Crystal record: MgIr3 (Imm2)

The starting structure is a calculated one, made by putting other elements into a structure from the Materials Project or the Crystallography Open Database and relaxing it with the learned potential PET-OMat.

We optimised the atoms and lattice with plane-wave r2SCAN in our DFT code, keeping the symmetry. For comparison we relaxed it with the hybrid HSE06 (our DFT code), PBEsol (our DFT code) and the machine-learned potential PET-OMat-S.

Computing times, on virtual CPUs of a shared AMD EPYC server
Method | k-points | One run
r2SCAN (our DFT code) | 13×13×13 | 2.1 min on 1 CPU
r2SCAN (VASP) | 13×13×13 | not given
PBEsol (our DFT code) | 13×13×13 | 70 s on 1 CPU
r2SCAN (our DFT code, second run) | 13×13×13 | 70 s on 1 CPU
MS-B86bl (VASP) | 13×13×13 | not given
HSE06 (our DFT code) | 11×11×11 | 55 s on 8 CPUs
HSEsol (our DFT code) | 11×11×11 | 63 s on 8 CPUs
PET-OMat-S | n/a | under 1 s on 1 CPU
One run is the wall time to compute the 4-atom cell from scratch, at fixed geometry with those k-points, plus any analysis of its bands, orbitals and charges, which differs between methods.

The Fermi velocity is from interpolated bands, which at times puts it 10 to 20% too low. HSE06 tends to make a metal's bands too wide and its moments too large, so a GGA is often nearer to measurement. The density of states is a broadened average over interpolated bands, and can be 20% or more from the value at the Fermi level itself.

Orthorhombic, Imm2 (No. 44), with a = 2.749 Å, b = 8.801 Å, c = 4.757 Å
Mg 2a (0, 0, 0.002)
Ir 2b (0, 1/2, 0.017), 4d (0, 0.244, 0.329)

Property | r2SCAN | HSE06 | PBEsol | PET-OMat-S
Formation energy (eV/atom) | −0.275 | −0.295 | −0.219 | −0.247
Volume per atom (Å³) | 14.39 | 14.19 | 14.25 | 14.71
Bulk modulus (GPa) | n/a | 282 | 273 | 248
Density of states at E_F (states/eV per atom) | 0.45 | 0.35 | 0.47 | n/a
Shear modulus (GPa) | n/a | 145 | 139 | 115
Debye temperature from elasticity (K) | n/a | 394 | 385 | 353
Highest phonon at Γ (cm⁻¹) | 340 | 345 | 346 | 339
Mean Fermi velocity (10⁵ m/s) | 5.8 | 7.2 | 5.5 | n/a

It has no band gap in r2SCAN, and the states at the Fermi level are mainly Ir d. It has none in HSE06 or HSEsol either.

At 0 K, r2SCAN finds no imaginary vibration at the zone centre.